Relaxed structures: Y3IrAl3SnGe

A uniaxial stress strained Y3IrAl3SnGe along [11-20]. Positive strain is tensile. The atoms and the rest of the lattice relaxed, so that the only stress is the imposed one.

Y3IrAl3SnGe (P-6), relaxed in r2SCAN:
{"group": "P-6", "cell": {"a": 7.113, "c": 4.262}, "sites": [["Al", "3k", 0.2242, 0.0044, 0.5], ["Ge", "1f", "2/3", "1/3", 0.5], ["Ir", "1a", 0, 0, 0], ["Sn", "1d", "1/3", "2/3", 0.5], ["Y", "3j", 0.4107, 0.4001, 0]]}

Y3IrAl3SnGe (P-6), relaxed in PBEsol:
{"group": "P-6", "cell": {"a": 7.053, "c": 4.227}, "sites": [["Al", "3k", 0.2274, 0.0056, 0.5], ["Ge", "1f", "2/3", "1/3", 0.5], ["Ir", "1a", 0, 0, 0], ["Sn", "1d", "1/3", "2/3", 0.5], ["Y", "3j", 0.4116, 0.401, 0]]}

Y3IrAl3SnGe (P-6), relaxed in HSE06:
{"group": "P-6", "cell": {"a": 7.096, "c": 4.256}, "sites": [["Al", "3k", 0.2253, 0.0048, 0.5], ["Ge", "1f", "2/3", "1/3", 0.5], ["Ir", "1a", 0, 0, 0], ["Sn", "1d", "1/3", "2/3", 0.5], ["Y", "3j", 0.4105, 0.4004, 0]]}

Y3IrAl3SnGe (P-6), -1.5% uniaxial strain along [11-20], relaxed in r2SCAN:
{"group": "Pm", "cell": {"a": 7.006, "b": 4.279, "c": 7.104, "beta": 119.54}, "sites": [["Al", "1b", 0.0038, 0.5, 0.2232], ["Al", "1b", 0.221, 0.5, 0.9946], ["Al", "1b", 0.7742, 0.5, 0.7807], ["Ge", "1b", 0.3346, 0.5, 0.6671], ["Ir", "1a", 0.0018, 0, 0.9999], ["Sn", "1b", 0.6673, 0.5, 0.3338], ["Y", "1a", 0.0098, 0, 0.5993], ["Y", "1a", 0.4004, 0, 0.4115], ["Y", "1a", 0.587, 0, 0.9899]]}

Y3IrAl3SnGe (P-6), -1.5% uniaxial strain along [11-20], relaxed in PBEsol:
{"group": "Pm", "cell": {"a": 6.947, "b": 4.245, "c": 7.043, "beta": 119.55}, "sites": [["Al", "1b", 0.0071, 0.5, 0.7788], ["Al", "1b", 0.2211, 0.5, 0.2266], ["Al", "1b", 0.7706, 0.5, 0.9934], ["Ge", "1b", 0.3327, 0.5, 0.6667], ["Ir", "1a", 0.9983, 0, 0], ["Sn", "1b", 0.6666, 0.5, 0.3338], ["Y", "1a", 0.0112, 0, 0.4126], ["Y", "1a", 0.4038, 0, 0.9898], ["Y", "1a", 0.5885, 0, 0.5982]]}

Y3IrAl3SnGe (P-6), -1.5% uniaxial strain along [11-20], relaxed in HSE06:
{"group": "Pm", "cell": {"a": 6.989, "b": 4.272, "c": 7.085, "beta": 119.55}, "sites": [["Al", "1b", 0.0043, 0.5, 0.2244], ["Al", "1b", 0.2216, 0.5, 0.9943], ["Al", "1b", 0.7733, 0.5, 0.78], ["Ge", "1b", 0.3344, 0.5, 0.6669], ["Ir", "1a", 0.0018, 0, 0], ["Sn", "1b", 0.6673, 0.5, 0.3338], ["Y", "1a", 0.0094, 0, 0.5988], ["Y", "1a", 0.4009, 0, 0.4115], ["Y", "1a", 0.587, 0, 0.9903]]}

Y3IrAl3SnGe (P-6), -0.75% uniaxial strain along [11-20], relaxed in r2SCAN:
{"group": "Pm", "cell": {"a": 7.059, "b": 4.27, "c": 7.108, "beta": 119.77}, "sites": [["Al", "1b", 0.004, 0.5, 0.2237], ["Al", "1b", 0.2204, 0.5, 0.9951], ["Al", "1b", 0.7749, 0.5, 0.7804], ["Ge", "1b", 0.334, 0.5, 0.6669], ["Ir", "1a", 0.0009, 0, 0], ["Sn", "1b", 0.667, 0.5, 0.3336], ["Y", "1a", 0.0103, 0, 0.5996], ["Y", "1a", 0.4002, 0, 0.411], ["Y", "1a", 0.5882, 0, 0.9897]]}

Y3IrAl3SnGe (P-6), -0.75% uniaxial strain along [11-20], relaxed in PBEsol:
{"group": "Pm", "cell": {"a": 7.0, "b": 4.236, "c": 7.048, "beta": 119.78}, "sites": [["Al", "1b", 0.0055, 0.5, 0.227], ["Al", "1b", 0.2223, 0.5, 0.9939], ["Al", "1b", 0.7721, 0.5, 0.7785], ["Ge", "1b", 0.3337, 0.5, 0.6667], ["Ir", "1a", 0.0008, 0, 0], ["Sn", "1b", 0.6669, 0.5, 0.3336], ["Y", "1a", 0.0102, 0, 0.5986], ["Y", "1a", 0.4012, 0, 0.4121], ["Y", "1a", 0.5872, 0, 0.9896]]}

Y3IrAl3SnGe (P-6), -0.75% uniaxial strain along [11-20], relaxed in HSE06:
{"group": "Pm", "cell": {"a": 7.042, "b": 4.264, "c": 7.09, "beta": 119.78}, "sites": [["Al", "1b", 0.0045, 0.5, 0.2248], ["Al", "1b", 0.221, 0.5, 0.9947], ["Al", "1b", 0.774, 0.5, 0.7798], ["Ge", "1b", 0.3339, 0.5, 0.6668], ["Ir", "1a", 0.0009, 0, 0], ["Sn", "1b", 0.667, 0.5, 0.3336], ["Y", "1a", 0.0098, 0, 0.5992], ["Y", "1a", 0.4006, 0, 0.411], ["Y", "1a", 0.5882, 0, 0.9901]]}

Y3IrAl3SnGe (P-6), +0.75% uniaxial strain along [11-20], relaxed in r2SCAN:
{"group": "Pm", "cell": {"a": 7.118, "b": 4.254, "c": 7.118, "beta": 119.56}, "sites": [["Al", "1b", 0.2232, 0.5, 0.2192], ["Al", "1b", 0.7801, 0.5, 0.0049], ["Al", "1b", 0.9968, 0.5, 0.7767], ["Ge", "1b", 0.6661, 0.5, 0.3325], ["Ir", "1a", 0.9991, 0, 0.9992], ["Sn", "1b", 0.3331, 0.5, 0.6662], ["Y", "1a", 0.4106, 0, 0.0109], ["Y", "1a", 0.6014, 0, 0.5905], ["Y", "1a", 0.9895, 0, 0.3998]]}

Y3IrAl3SnGe (P-6), +0.75% uniaxial strain along [11-20], relaxed in PBEsol:
{"group": "Pm", "cell": {"a": 7.059, "b": 4.219, "c": 7.059, "beta": 119.56}, "sites": [["Al", "1b", 0.2263, 0.5, 0.2212], ["Al", "1b", 0.778, 0.5, 0.0058], ["Al", "1b", 0.9953, 0.5, 0.7733], ["Ge", "1b", 0.6662, 0.5, 0.3329], ["Ir", "1a", 0.9992, 0, 0.9992], ["Sn", "1b", 0.3332, 0.5, 0.6663], ["Y", "1a", 0.4117, 0, 0.0111], ["Y", "1a", 0.6005, 0, 0.5896], ["Y", "1a", 0.9896, 0, 0.4007]]}

Y3IrAl3SnGe (P-6), +0.75% uniaxial strain along [11-20], relaxed in HSE06:
{"group": "Pm", "cell": {"a": 7.102, "b": 4.247, "c": 7.102, "beta": 119.56}, "sites": [["Al", "1b", 0.2242, 0.5, 0.2199], ["Al", "1b", 0.7794, 0.5, 0.0051], ["Al", "1b", 0.9963, 0.5, 0.7756], ["Ge", "1b", 0.6661, 0.5, 0.3327], ["Ir", "1a", 0.9992, 0, 0.9992], ["Sn", "1b", 0.3332, 0.5, 0.6662], ["Y", "1a", 0.4105, 0, 0.0105], ["Y", "1a", 0.6011, 0, 0.5906], ["Y", "1a", 0.9899, 0, 0.4001]]}

Y3IrAl3SnGe (P-6), +1.5% uniaxial strain along [11-20], relaxed in r2SCAN:
{"group": "Pm", "cell": {"a": 7.123, "b": 4.246, "c": 7.124, "beta": 119.11}, "sites": [["Al", "1b", 0.2221, 0.5, 0.2186], ["Al", "1b", 0.7801, 0.5, 0.0054], ["Al", "1b", 0.9982, 0.5, 0.7778], ["Ge", "1b", 0.6654, 0.5, 0.3316], ["Ir", "1a", 0.9983, 0, 0.9985], ["Sn", "1b", 0.3329, 0.5, 0.6657], ["Y", "1a", 0.4106, 0, 0.0111], ["Y", "1a", 0.6028, 0, 0.5916], ["Y", "1a", 0.9895, 0, 0.3996]]}

Y3IrAl3SnGe (P-6), +1.5% uniaxial strain along [11-20], relaxed in PBEsol:
{"group": "Pm", "cell": {"a": 7.065, "b": 4.211, "c": 7.065, "beta": 119.12}, "sites": [["Al", "1b", 0.2253, 0.5, 0.2206], ["Al", "1b", 0.7778, 0.5, 0.006], ["Al", "1b", 0.9962, 0.5, 0.774], ["Ge", "1b", 0.6657, 0.5, 0.3323], ["Ir", "1a", 0.9985, 0, 0.9986], ["Sn", "1b", 0.3331, 0.5, 0.666], ["Y", "1a", 0.4117, 0, 0.0115], ["Y", "1a", 0.6019, 0, 0.5907], ["Y", "1a", 0.9897, 0, 0.4005]]}

Y3IrAl3SnGe (P-6), +1.5% uniaxial strain along [11-20], relaxed in HSE06:
{"group": "Pm", "cell": {"a": 7.108, "b": 4.24, "c": 7.108, "beta": 119.12}, "sites": [["Al", "1b", 0.2232, 0.5, 0.2193], ["Al", "1b", 0.7794, 0.5, 0.0055], ["Al", "1b", 0.9975, 0.5, 0.7766], ["Ge", "1b", 0.6655, 0.5, 0.3319], ["Ir", "1a", 0.9984, 0, 0.9985], ["Sn", "1b", 0.3329, 0.5, 0.6658], ["Y", "1a", 0.4105, 0, 0.0108], ["Y", "1a", 0.6025, 0, 0.5918], ["Y", "1a", 0.9899, 0, 0.3998]]}

Y3IrAl3SnGe (P-6), +1.5% uniaxial strain along [11-20], other dimensions held, relaxed in r2SCAN:
{"group": "Pm", "cell": {"a": 7.139, "b": 4.262, "c": 7.139, "beta": 119.26}, "sites": [["Al", "1b", 0.2221, 0.5, 0.0021], ["Al", "1b", 0.7815, 0.5, 0.778], ["Al", "1b", 0.9949, 0.5, 0.2196], ["Ge", "1b", 0.6681, 0.5, 0.3344], ["Ir", "1a", 0.0013, 0, 0.0014], ["Sn", "1b", 0.3341, 0.5, 0.667], ["Y", "1a", 0.4082, 0, 0.3971], ["Y", "1a", 0.6009, 0, 0.0105], ["Y", "1a", 0.989, 0, 0.5899]]}

Y3IrAl3SnGe (P-6), +1.5% uniaxial strain along [11-20], other dimensions held, relaxed in PBEsol:
{"group": "Pm", "cell": {"a": 7.08, "b": 4.227, "c": 7.08, "beta": 119.26}, "sites": [["Al", "1b", 0.2258, 0.5, 0.0039], ["Al", "1b", 0.7795, 0.5, 0.7748], ["Al", "1b", 0.9941, 0.5, 0.2218], ["Ge", "1b", 0.6676, 0.5, 0.3341], ["Ir", "1a", 0.0012, 0, 0.0013], ["Sn", "1b", 0.3339, 0.5, 0.6668], ["Y", "1a", 0.4092, 0, 0.3981], ["Y", "1a", 0.5999, 0, 0.0103], ["Y", "1a", 0.9887, 0, 0.5888]]}

Y3IrAl3SnGe (P-6), +1.5% uniaxial strain along [11-20], other dimensions held, relaxed in HSE06:
{"group": "Pm", "cell": {"a": 7.122, "b": 4.256, "c": 7.122, "beta": 119.26}, "sites": [["Al", "1b", 0.2233, 0.5, 0.0027], ["Al", "1b", 0.7808, 0.5, 0.7768], ["Al", "1b", 0.9946, 0.5, 0.2203], ["Ge", "1b", 0.6679, 0.5, 0.3343], ["Ir", "1a", 0.0013, 0, 0.0013], ["Sn", "1b", 0.3341, 0.5, 0.667], ["Y", "1a", 0.408, 0, 0.3974], ["Y", "1a", 0.6006, 0, 0.0101], ["Y", "1a", 0.9893, 0, 0.59]]}
